Computed properties of BaNi2Si2 (C2/m)

This crystal was built from BaNi2Ga2 (C2/m) by replacing Ga by Si.

How was it computed?
We optimised the atoms and lattice with plane-wave r2SCAN in our DFT code, keeping the symmetry. For comparison we relaxed it with PBEsol (our DFT code).

Computing times, on virtual CPUs of a shared AMD EPYC server
Method | k-points | One run
r2SCAN (our DFT code) | 9×9×7 | 84 s on 1 CPU
PBEsol (our DFT code) | 9×9×7 | 46 s on 1 CPU
OFR2 (VASP) | 9×9×7 | not given
rSCAN (GPAW) | 9×9×7 | not given
HSE06 (our DFT code) | 7×7×6 | 1.7 min on 2 CPUs
PBEsol+DMFT (w2dynamics) | 8×8×6 | not given
One run is the wall time to compute the 5-atom cell from scratch, at fixed geometry with those k-points, plus any analysis of its bands, orbitals and charges, which differs between methods. DMFT's k-points and times are for primitive cells, which can have fewer atoms, and one run covers its bands and all the iterations of its loop.

The properties listed below are for a state with no moment on Ni. The plasma energy is the unscreened one, from the bands' slopes on the Fermi surface, which was sampled on a fine grid of its own, and not on the k-mesh. It is not the plasmon's energy, which is shifted by transitions between bands. Among metals that have been measured, Drude fits to optical data mostly come within 10% of such values for simple and noble metals. They are up to about 40% lower for transition metals and their compounds, and lower still for strongly correlated ones. The mean over directions is a root mean square. The resistivity is only the part that phonons cause in a perfect, ordered crystal, by the Boltzmann equation with harmonic phonons and no thermal expansion. In tests, half of 74 compounds measured 1.1 to 2 times r2SCAN's value, or 1.2 to 2.1 times PBEsol's, in part from their defects. A quarter measured more, carbides often several times as much, and a few about a third less than was computed. The mean over directions is the inverse of the mean conductivity, and is near a polycrystal's value.

What does the calculation predict?
Property | Method and value
Formation energy (eV/atom) | r2SCAN gives −0.591, PBEsol gives −0.601
Volume per atom (Å³) | r2SCAN gives 19.73, PBEsol gives 19.04
Resistivity from phonons at 300 K (mean over directions), in μΩ cm | r2SCAN gives 26.6, PBEsol gives 24.6
Drude plasma energy (mean over directions), in eV | r2SCAN gives 3.44, PBEsol gives 3.48

It has no band gap in r2SCAN. It has none in HSE06 either. Dynamical mean-field theory (PBEsol+DMFT in w2dynamics; U = 8.5 eV and J = 0.93 eV on Ni d) describes the paramagnet at 600 K. Such results depend on U and J. The paramagnet is a Fermi liquid. It has a mass enhancement of 1.1 and no large unscreened d moment.

What is known of its stability?
At 0 K, r2SCAN finds no imaginary vibration in a supercell of 90 atoms.

Where are the atoms?
The crystal is monoclinic, C2/m (No. 12), with a = 5.317 Å, b = 6.455 Å, c = 6.127 Å, β = 110.2°. Its sites are Ni 4h (0, 0.204, 1/2); Si 4i (0.363, 0, 0.630); Ba 2a (0, 0, 0).